Relaxed structures: InS

In InS, a fraction x of the In atoms was replaced by Ga. Every composition used one cell of 8 atoms with 4 of these sites, and the atoms and the lattice relaxed.

InGaS2 (Pmn21), relaxed in PBEsol (VASP):
{"group": "Pmn2_1", "cell": {"a": 3.77, "b": 4.466, "c": 10.137}, "sites": [["Ga", "2a", 0, 0.6125, 0.8759], ["In", "2a", 0, 0.8581, 0.1117], ["S", "2a", 0, 0.7051, 0.3533], ["S", "2a", 0, 0.7707, 0.6591]]}

InGaS2 (Pmn21), relaxed in r2SCAN (VASP):
{"group": "Pmn2_1", "cell": {"a": 3.786, "b": 4.794, "c": 10.119}, "sites": [["Ga", "2a", 0, 0.6252, 0.875], ["In", "2a", 0, 0.856, 0.113], ["S", "2a", 0, 0.6648, 0.3479], ["S", "2a", 0, 0.8084, 0.6641]]}
